Relaxed structures: ZrTa4C3

The amount of Sn in ZrTa4C3 was varied, by putting it in place of one Ta atom (6-fold site) in cells of 48 and 16 atoms. In each cell the atoms and the lattice relaxed.

Sn substituting for Ta (6-fold site) in ZrTa4C3 (P63/mmc), 4.17% Sn, relaxed in r2SCAN (VASP):
{"group": "P31m", "cell": {"a": 5.443, "c": 25.774}, "sites": [["C", "1a", 0, 0, 0.6032], ["C", "1a", 0, 0, 0.8983], ["C", "2b", "1/3", "2/3", 0.6027], ["C", "2b", "1/3", "2/3", 0.8983], ["C", "3c", 0, 0.3323, 0.1011], ["C", "3c", 0, 0.3376, 0.3974], ["C", "3c", 0, 0.6637, 0.5016], ["C", "3c", 0, 0.6664, 0.9997], ["Sn", "1a", 0, 0, 0.451], ["Ta", "1a", 0, 0, 0.0514], ["Ta", "2b", "1/3", "2/3", 0.0512], ["Ta", "2b", "1/3", "2/3", 0.447], ["Ta", "3c", 0, 0.3331, 0.9482], ["Ta", "3c", 0, 0.3342, 0.5534], ["Ta", "3c", 0, 0.665, 0.1481], ["Ta", "3c", 0, 0.6662, 0.6497], ["Ta", "3c", 0, 0.6666, 0.8514], ["Ta", "3c", 0, 0.6701, 0.3488], ["Zr", "1a", 0, 0, 0.244], ["Zr", "2b", "1/3", "2/3", 0.2519], ["Zr", "3c", 0, 0.3325, 0.7505]]}

Sn substituting for Ta (6-fold site) in ZrTa4C3 (P63/mmc), 4.17% Sn, relaxed in PBEsol (VASP):
{"group": "P31m", "cell": {"a": 5.404, "c": 25.646}, "sites": [["C", "1a", 0, 0, 0.6035], ["C", "1a", 0, 0, 0.8981], ["C", "2b", "1/3", "2/3", 0.603], ["C", "2b", "1/3", "2/3", 0.8981], ["C", "3c", 0, 0.3324, 0.1014], ["C", "3c", 0, 0.3375, 0.3968], ["C", "3c", 0, 0.6632, 0.5017], ["C", "3c", 0, 0.6665, 0.9998], ["Sn", "1a", 0, 0, 0.4508], ["Ta", "1a", 0, 0, 0.0515], ["Ta", "2b", "1/3", "2/3", 0.0512], ["Ta", "2b", "1/3", "2/3", 0.4471], ["Ta", "3c", 0, 0.333, 0.9483], ["Ta", "3c", 0, 0.3341, 0.5533], ["Ta", "3c", 0, 0.6649, 0.1482], ["Ta", "3c", 0, 0.6659, 0.6498], ["Ta", "3c", 0, 0.6665, 0.8514], ["Ta", "3c", 0, 0.67, 0.3486], ["Zr", "1a", 0, 0, 0.2441], ["Zr", "2b", "1/3", "2/3", 0.2516], ["Zr", "3c", 0, 0.3305, 0.7506]]}

Sn substituting for Ta (6-fold site) in ZrTa4C3 (P63/mmc), 12.5% Sn, relaxed in r2SCAN (VASP):
16
Lattice="3.164 0 0 -1.582 2.7401 0 0 0 26.9129" pbc="T T T"
Ta 0 1.827 1.217
C 1.582 0.913 2.497
Ta 0 0 3.699
Zr 0 1.827 6.265
Ta 0 0 8.979
C 1.582 0.913 9.865
Sn 0 1.827 12.476
C 0 0 14.05
Ta 1.582 0.913 15.327
C 0 1.827 16.626
Ta 0 0 17.834
Zr 1.582 0.913 20.411
Ta 0 0 23.007
C 0 1.827 24.207
Ta 1.582 0.913 25.491
C 0 0 26.809

Sn substituting for Ta (6-fold site) in ZrTa4C3 (P63/mmc), 12.5% Sn, relaxed in PBEsol (VASP):
16
Lattice="3.1347 0 0 -1.5673 2.7147 0 0 0 26.3492" pbc="T T T"
Ta 0 1.81 1.259
C 1.567 0.905 2.542
Ta 0 0 3.735
Zr 0 1.81 6.295
Ta 0 0 8.875
C 1.567 0.905 9.899
Sn 0 1.81 11.982
C 0 0 13.589
Ta 1.567 0.905 14.859
C 0 1.81 16.165
Ta 0 0 17.37
Zr 1.567 0.905 19.926
Ta 0 0 22.503
C 0 1.81 23.696
Ta 1.567 0.905 24.98
C 0 0 26.294
